Cubic ScPb2PTe6 from first principles

This crystal was built from ScPb2AsS6 (Fm-3m; itself made from ScPb2TaO6 by substitution) by replacing As by P, then replacing S by Te.

How was it computed?
The geometry is from PBEsol (VASP, 450 eV cutoff) under symmetry constraints. Values from the machine-learned potential PET-MAD-S 1.6 follow a separate relaxation.

Computing times, on virtual CPUs of a shared server
Method | k-points | One run
PBEsol (VASP) | 6×6×6 | 3 min on 1 CPU
SCAN (VASP) | 6×6×6 | 3.9 min on 2 CPUs
PET-MAD-S 1.6 | n/a | under 1 s on 1 CPU
One run is the wall time to compute the 10-atom cell from scratch, at fixed geometry with those k-points, plus any analysis of its bands, orbitals and charges, which differs between methods.

A machine-learned potential finds that this structure, once disturbed, distorts and gains at least 279 meV per atom. The density of states is a broadened average over interpolated bands, and can be 20% or more from the value at the Fermi level itself. The formation energy's elemental references include orthorhombic P.

Where are the atoms?
data_ScPb2PTe6
_symmetry_space_group_name_H-M 'Fm-3m'
_symmetry_Int_Tables_number 225
_cell_length_a 10.717
_cell_length_b 10.717
_cell_length_c 10.717
_cell_angle_alpha 90
_cell_angle_beta 90
_cell_angle_gamma 90
loop_
_atom_site_label
_atom_site_fract_x
_atom_site_fract_y
_atom_site_fract_z
Te1 0 0 0.2572
Sc1 0 0 0
P1 0 0 0.5
Pb1 0.25 0.25 0.25

What does the calculation predict?
Formation energy (eV/atom): PBEsol gives −0.020, PET-MAD-S 1.6 gives −0.002
Volume per atom (Å³): PBEsol gives 30.77, PET-MAD-S 1.6 gives 32.34
Density of states at E_F (states/eV per atom): PBEsol gives 0.43

It has no band gap in PBEsol, and the states at the Fermi level are mainly Te p.

What is known of its stability?
At 0 K, PET-MAD-S 1.6 finds it unstable, with imaginary vibration at the zone centre (down to 91i cm⁻¹).